Relaxed structures: YHf2Zn6

One point defect at a time was put into YHf2Zn6: Y-on-Zn antisite; Zn-on-Hf antisite. The perfect cell has 27 atoms. Its lattice was held, and the atoms relaxed.

YHf2Zn6 (P6/mmm), relaxed in r2SCAN (VASP):
{"group": "P6/mmm", "cell": {"a": 7.491, "c": 3.222}, "sites": [["Hf", "2c", "1/3", "2/3", 0], ["Y", "1a", 0, 0, 0], ["Zn", "6k", 0, 0.3391, 0.5]]}

YHf2Zn6 (P6/mmm), relaxed in PBEsol (VASP):
{"group": "P6/mmm", "cell": {"a": 7.454, "c": 3.186}, "sites": [["Hf", "2c", "1/3", "2/3", 0], ["Y", "1a", 0, 0, 0], ["Zn", "6k", 0, 0.3388, 0.5]]}

A neutral Y-on-Zn antisite in YHf2Zn6 (P6/mmm), 27-atom cell, relaxed in r2SCAN (VASP):
{"group": "Amm2", "cell": {"a": 9.665, "b": 12.975, "c": 7.491}, "sites": [["Hf", "4e", 0.5, 0.1719, 0.5041], ["Hf", "8f", 0.1721, 0.1737, 0.5052], ["Y", "2a", 0, 0, 0.3346], ["Y", "2b", 0.5, 0, 0.9868], ["Y", "4c", 0.173, 0, 0.9923], ["Zn", "2a", 0, 0, 0.6822], ["Zn", "4c", 0.3133, 0, 0.6531], ["Zn", "4c", 0.3521, 0, 0.3376], ["Zn", "4d", 0, 0.1671, 0.8338], ["Zn", "4d", 0, 0.1795, 0.1609], ["Zn", "8f", 0.3253, 0.1654, 0.1737], ["Zn", "8f", 0.3413, 0.1693, 0.8293]]}

A neutral Y-on-Zn antisite in YHf2Zn6 (P6/mmm), 27-atom cell, relaxed in PBEsol (VASP):
{"group": "Amm2", "cell": {"a": 9.557, "b": 12.91, "c": 7.454}, "sites": [["Hf", "4d", 0, 0.1713, 0.5042], ["Hf", "8f", 0.3278, 0.1726, 0.5045], ["Y", "2a", 0, 0, 0.9884], ["Y", "2b", 0.5, 0, 0.3336], ["Y", "4c", 0.3277, 0, 0.9931], ["Zn", "2b", 0.5, 0, 0.6815], ["Zn", "4c", 0.1482, 0, 0.3378], ["Zn", "4c", 0.1847, 0, 0.6549], ["Zn", "4e", 0.5, 0.1672, 0.8332], ["Zn", "4e", 0.5, 0.1794, 0.16], ["Zn", "8f", 0.1585, 0.1692, 0.8298], ["Zn", "8f", 0.1753, 0.1657, 0.1731]]}

A neutral Zn-on-Hf antisite in YHf2Zn6 (P6/mmm), 27-atom cell, relaxed in r2SCAN (VASP):
{"group": "P-6m2", "cell": {"a": 7.491, "c": 9.665}, "sites": [["Hf", "1e", "2/3", "1/3", 0], ["Hf", "2h", "1/3", "2/3", 0.3347], ["Hf", "2i", "2/3", "1/3", 0.3288], ["Y", "1a", 0, 0, 0], ["Y", "2g", 0, 0, 0.3308], ["Zn", "1c", "1/3", "2/3", 0], ["Zn", "6m", 0.3389, 0.0016, 0.5], ["Zn", "12o", 0.0015, 0.3399, 0.1685]]}

A neutral Zn-on-Hf antisite in YHf2Zn6 (P6/mmm), 27-atom cell, relaxed in PBEsol (VASP):
{"group": "P-6m2", "cell": {"a": 7.454, "c": 9.557}, "sites": [["Hf", "1e", "2/3", "1/3", 0], ["Hf", "2h", "1/3", "2/3", 0.3346], ["Hf", "2i", "2/3", "1/3", 0.3287], ["Y", "1a", 0, 0, 0], ["Y", "2g", 0, 0, 0.3308], ["Zn", "1c", "1/3", "2/3", 0], ["Zn", "6m", 0.3385, 0.0014, 0.5], ["Zn", "12o", 0.0017, 0.3396, 0.1682]]}
